Relaxed structures: Hf2VS6

Biaxial strain was applied to Hf2VS6 in the (010) plane. Positive strain is tensile. Indices refer to the conventional cell of the ordered crystal (C2/m). On the hexagonal axes of the simpler crystal in which V and Hf aren't told apart, (010) is of the type {11-20}. The atoms and the rest of the lattice relaxed, so that the only stress is the imposed one.

Hf2VS6 (C2/m), spin-polarized, relaxed in PBE+D3(BJ) (VASP):
{"group": "C2/m", "cell": {"a": 12.902, "b": 3.479, "c": 8.258, "beta": 105.37}, "sites": [["Hf", "4i", 0.1637, 0, 0.3253], ["S", "4i", 0.0202, 0.5, 0.2969], ["S", "4i", 0.131, 0, 0.0138], ["S", "4i", 0.191, 0, 0.643], ["V", "2b", 0, 0.5, 0]]}

Hf2VS6 (C2/m), +1.2% biaxial strain in the (010) plane, spin-polarized, relaxed in PBE+D3(BJ) (VASP):
{"group": "C2/m", "cell": {"a": 13.057, "b": 3.469, "c": 8.358, "beta": 105.37}, "sites": [["Hf", "4i", 0.1638, 0, 0.3255], ["S", "4i", 0.0211, 0.5, 0.295], ["S", "4i", 0.1301, 0, 0.0158], ["S", "4i", 0.1919, 0, 0.6411], ["V", "2b", 0, 0.5, 0]]}

Hf2VS6 (C2/m), +2.4% biaxial strain in the (010) plane, spin-polarized, relaxed in PBE+D3(BJ) (VASP):
{"group": "C2/m", "cell": {"a": 13.212, "b": 3.46, "c": 8.457, "beta": 105.37}, "sites": [["Hf", "4i", 0.1638, 0, 0.3257], ["S", "4i", 0.0221, 0.5, 0.2932], ["S", "4i", 0.1291, 0, 0.0177], ["S", "4i", 0.1929, 0, 0.6392], ["V", "2b", 0, 0.5, 0]]}

Hf2VS6 (C2/m), +3.6% biaxial strain in the (010) plane, spin-polarized, relaxed in PBE+D3(BJ) (VASP):
{"group": "C2/m", "cell": {"a": 13.367, "b": 3.454, "c": 8.556, "beta": 105.37}, "sites": [["Hf", "4i", 0.1639, 0, 0.3259], ["S", "4i", 0.0231, 0.5, 0.2916], ["S", "4i", 0.128, 0, 0.0196], ["S", "4i", 0.194, 0, 0.6375], ["V", "2b", 0, 0.5, 0]]}

Hf2VS6 (C2/m), +3.6% biaxial strain in the (010) plane, other dimensions held, spin-polarized, relaxed in PBE+D3(BJ) (VASP):
{"group": "C2/m", "cell": {"a": 13.367, "b": 3.479, "c": 8.556, "beta": 105.37}, "sites": [["Hf", "4i", 0.1639, 0, 0.3259], ["S", "4i", 0.0237, 0.5, 0.2916], ["S", "4i", 0.1276, 0, 0.0196], ["S", "4i", 0.1944, 0, 0.6375], ["V", "2b", 0, 0.5, 0]]}
